Relaxed structures: BaCa4Zn

In BaCa4Zn, a fraction x of the Zn atoms was replaced by Cd. Every composition used one cell of 12 atoms with 2 of these sites, and the atoms and the lattice relaxed.

BaCa4Zn (P4/mmm), relaxed in SOGGA (VASP):
{"group": "P4/mmm", "cell": {"a": 3.812, "c": 15.285}, "sites": [["Ba", "1a", 0, 0, 0], ["Ca", "2g", 0, 0, 0.3892], ["Ca", "2h", 0.5, 0.5, 0.2063], ["Zn", "1d", 0.5, 0.5, 0.5]]}

BaCa4Zn (P4/mmm), relaxed in r2SCAN+SOC (our DFT code):
{"group": "P4/mmm", "cell": {"a": 3.841, "c": 16.054}, "sites": [["Ba", "1a", 0, 0, 0], ["Ca", "2g", 0, 0, 0.3917], ["Ca", "2h", 0.5, 0.5, 0.2088], ["Zn", "1d", 0.5, 0.5, 0.5]]}

BaCa4Zn (P4/mmm), relaxed in HSE12s (our DFT code):
{"group": "P4/mmm", "cell": {"a": 3.933, "c": 16.006}, "sites": [["Ba", "1a", 0, 0, 0], ["Ca", "2g", 0, 0, 0.3883], ["Ca", "2h", 0.5, 0.5, 0.2072], ["Zn", "1d", 0.5, 0.5, 0.5]]}

BaCa4Zn (P4/mmm), relaxed in HSE06 (our DFT code):
{"group": "P4/mmm", "cell": {"a": 3.913, "c": 15.953}, "sites": [["Ba", "1a", 0, 0, 0], ["Ca", "2g", 0, 0, 0.3888], ["Ca", "2h", 0.5, 0.5, 0.2076], ["Zn", "1d", 0.5, 0.5, 0.5]]}

BaCa4Zn (P4/mmm), relaxed in optB88-vdW (CP2K):
{"group": "P4/mmm", "cell": {"a": 3.875, "c": 15.355}, "sites": [["Ba", "1a", 0, 0, 0], ["Ca", "2g", 0, 0, 0.3883], ["Ca", "2h", 0.5, 0.5, 0.2066], ["Zn", "1d", 0.5, 0.5, 0.5]]}

Ba2Ca8ZnCd (I4/mmm), relaxed in PBEsol (our DFT code):
{"group": "I4/mmm", "cell": {"a": 5.47, "c": 30.34}, "sites": [["Ba", "4d", 0, 0.5, 0.25], ["Ca", "4e", 0, 0, 0.1474], ["Ca", "4e", 0, 0, 0.3529], ["Ca", "8g", 0, 0.5, 0.0569], ["Cd", "2b", 0, 0, 0.5], ["Zn", "2a", 0, 0, 0]]}

Ba2Ca8ZnCd (I4/mmm), relaxed in SOGGA (VASP):
{"group": "I4/mmm", "cell": {"a": 5.47, "c": 30.397}, "sites": [["Ba", "4d", 0, 0.5, 0.25], ["Ca", "4e", 0, 0, 0.1475], ["Ca", "4e", 0, 0, 0.3528], ["Ca", "8g", 0, 0.5, 0.057], ["Cd", "2b", 0, 0, 0.5], ["Zn", "2a", 0, 0, 0]]}

Ba2Ca8ZnCd (I4/mmm), relaxed in r2SCAN+SOC (our DFT code):
{"group": "I4/mmm", "cell": {"a": 5.514, "c": 31.836}, "sites": [["Ba", "4d", 0, 0.5, 0.25], ["Ca", "4e", 0, 0, 0.1463], ["Ca", "4e", 0, 0, 0.3541], ["Ca", "8g", 0, 0.5, 0.0558], ["Cd", "2b", 0, 0, 0.5], ["Zn", "2a", 0, 0, 0]]}

Ba2Ca8ZnCd (I4/mmm), relaxed in HSE12s (our DFT code):
{"group": "I4/mmm", "cell": {"a": 5.652, "c": 31.546}, "sites": [["Ba", "4d", 0, 0.5, 0.25], ["Ca", "4e", 0, 0, 0.147], ["Ca", "4e", 0, 0, 0.3533], ["Ca", "8g", 0, 0.5, 0.0574], ["Cd", "2b", 0, 0, 0.5], ["Zn", "2a", 0, 0, 0]]}

Ba2Ca8ZnCd (I4/mmm), relaxed in HSE06 (our DFT code):
{"group": "I4/mmm", "cell": {"a": 5.648, "c": 31.155}, "sites": [["Ba", "4d", 0, 0.5, 0.25], ["Ca", "4e", 0, 0, 0.1468], ["Ca", "4e", 0, 0, 0.3536], ["Ca", "8g", 0, 0.5, 0.0573], ["Cd", "2b", 0, 0, 0.5], ["Zn", "2a", 0, 0, 0]]}

Ba2Ca8ZnCd (I4/mmm), relaxed in optB88-vdW (CP2K):
{"group": "I4/mmm", "cell": {"a": 5.567, "c": 30.444}, "sites": [["Ba", "4d", 0, 0.5, 0.25], ["Ca", "4e", 0, 0, 0.1474], ["Ca", "4e", 0, 0, 0.3527], ["Ca", "8g", 0, 0.5, 0.0577], ["Cd", "2b", 0, 0, 0.5], ["Zn", "2a", 0, 0, 0]]}

BaCa4Cd (P4/mmm), relaxed in r2SCAN (our DFT code):
{"group": "P4/mmm", "cell": {"a": 3.966, "c": 15.665}, "sites": [["Ba", "1a", 0, 0, 0], ["Ca", "2g", 0, 0, 0.3851], ["Ca", "2h", 0.5, 0.5, 0.207], ["Cd", "1d", 0.5, 0.5, 0.5]]}

BaCa4Cd (P4/mmm), relaxed in PBEsol (our DFT code):
{"group": "P4/mmm", "cell": {"a": 3.916, "c": 15.084}, "sites": [["Ba", "1a", 0, 0, 0], ["Ca", "2g", 0, 0, 0.3832], ["Ca", "2h", 0.5, 0.5, 0.2046], ["Cd", "1d", 0.5, 0.5, 0.5]]}

BaCa4Cd (P4/mmm), relaxed in SOGGA (VASP):
{"group": "P4/mmm", "cell": {"a": 3.915, "c": 15.113}, "sites": [["Ba", "1a", 0, 0, 0], ["Ca", "2g", 0, 0, 0.383], ["Ca", "2h", 0.5, 0.5, 0.2044], ["Cd", "1d", 0.5, 0.5, 0.5]]}

BaCa4Cd (P4/mmm), relaxed in HSE06 (our DFT code):
{"group": "P4/mmm", "cell": {"a": 4.041, "c": 15.46}, "sites": [["Ba", "1a", 0, 0, 0], ["Ca", "2g", 0, 0, 0.3826], ["Ca", "2h", 0.5, 0.5, 0.2059], ["Cd", "1d", 0.5, 0.5, 0.5]]}
